C4H14I2CoN2O6 (P21/c)

C4H14I2CoN2O6 was built from C4H14Cl2CoN2O6 (P21/c) by replacing Cl by I.

We optimised the atoms and lattice with plane-wave PBEsol in our DFT code, keeping the symmetry. For comparison we relaxed it with the hybrid HSE06 (our DFT code).

Computing times, on virtual CPUs of a shared AMD EPYC server
Method | k-points | One run
PBEsol (our DFT code) | 3×3×3 | 2.5 min on 2 CPUs
r2SCAN (our DFT code) | 3×3×3 | 2.2 min on 4 CPUs
HISS (our DFT code) | 3×3×3 | 2.8 min on 12 CPUs
HSE06 (our DFT code) | 3×3×3 | 8.9 min on 12 CPUs
PBEsol+DMFT (w2dynamics) | 6×4×4 | not given
One run is the wall time to compute the 58-atom cell from scratch, at fixed geometry with those k-points, plus any analysis of its bands, orbitals and charges, which differs between methods. Semilocal runs correct the energies, forces and stresses of HISS (our DFT code) and HSE06 (our DFT code) for a coarse k-mesh, and a single run's time leaves them out. DMFT's k-points and times are for primitive cells, which can have fewer atoms, and one run covers its bands and all the iterations of its loop.

Spin-orbit coupling is left out of the properties listed below, though the crystal holds I. The formation energy's elemental references include diamond-cubic C and the I2 molecule. The HSE06 k-mesh is coarse, which can put its gap about 0.05 eV off. Bulk C4H14I2CoN2O6 was computed with parallel spins. At its relaxed geometry under PBEsol, one antiparallel start ends within 15 meV per magnetic atom, so the true order is left open.

The crystal is monoclinic, P21/c (No. 14), with a = 9.600 Å, b = 7.208 Å, c = 11.947 Å, β = 123.0°. Its sites are H 4e (0.110, 0.279, 0.1659), 4e (0.182, 0.326, 0.0768), 4e (0.152, 0.768, 0.1974), 4e (0.212, 0.713, 0.1013), 4e (0.291, 0.237, 0.4290), 4e (0.429, 0.160, 0.3112), 4e (0.434, 0.789, 0.0400); C 4e (0.375, 0.506, 0.0311), 4e (0.498, 0.156, 0.4215); N 4e (0.381, 0.133, 0.4616); O 4e (0.147, 0.220, 0.1116), 4e (0.178, 0.822, 0.1344), 4e (0.267, 0.515, 0.0592); I 4e (0.130, 0.521, 0.3408); Co 2a (0, 0, 0).

At 0 K, PBEsol finds no imaginary vibration at the zone centre.

Method | Band gap (eV) | Formation energy (eV/atom) | Spin moment per atom (μB) | Volume per atom (Å³)
PBEsol | 0.46 | −0.694 | 0.10 | 11.96
HSE06 | 4.25 | −0.738 | 0.10 | 13.50

In PBEsol the valence edge is mainly Co d; the conduction edge is mainly Co d. Local-orbital PBEsol in the program CP2K has no result, as it didn't converge within the allowed steps. Dynamical mean-field theory (PBEsol+DMFT in w2dynamics; U = 8.1 eV and J = 0.88 eV on Co d; a static U of 3 eV on I p and 6 eV on N p and 8 eV on O p) describes the paramagnet at 600 K. Such results depend on U and J, and a gap is typically 0.6 eV off. The paramagnet is an insulator, whose states are 64% Co d just below the gap and 1% just above. It has a gap of about 3.1 eV and unscreened d moments of up to 2.9 μB.